Relaxed structures: NaLiBe2P2

In NaLiBe2P2, every P atom was replaced by As or Sb. Each began in the structure of NaLiBe2P2, and the atoms and the lattice relaxed within its symmetry.

NaLiBe2P2 (P-3m1), relaxed in r2SCAN (GPAW):
{"group": "P-3m1", "cell": {"a": 3.658, "c": 8.094}, "sites": [["Be", "2d", "1/3", "2/3", 0.2773], ["Li", "1b", 0, 0, 0.5], ["Na", "1a", 0, 0, 0], ["P", "2d", "1/3", "2/3", 0.7289]]}

NaLiBe2As2 (P-3m1), relaxed in r2SCAN (GPAW):
{"group": "P-3m1", "cell": {"a": 3.795, "c": 8.274}, "sites": [["As", "2d", "1/3", "2/3", 0.7303], ["Be", "2d", "1/3", "2/3", 0.2772], ["Li", "1b", 0, 0, 0.5], ["Na", "1a", 0, 0, 0]]}

NaLiBe2As2 (P-3m1), held on the lattice of NaLiBe2P2, relaxed in PBEsol (Quantum ESPRESSO):
{"group": "P-3m1", "cell": {"a": 3.642, "c": 7.899}, "sites": [["As", "2d", "1/3", "2/3", 0.726], ["Be", "2d", "1/3", "2/3", 0.2888], ["Li", "1b", 0, 0, 0.5], ["Na", "1a", 0, 0, 0]]}

NaLiBe2As2 (P-3m1), held on the lattice of NaLiBe2P2, relaxed in r2SCAN (GPAW):
{"group": "P-3m1", "cell": {"a": 3.658, "c": 8.095}, "sites": [["As", "2d", "1/3", "2/3", 0.7303], ["Be", "2d", "1/3", "2/3", 0.2787], ["Li", "1b", 0, 0, 0.5], ["Na", "1a", 0, 0, 0]]}
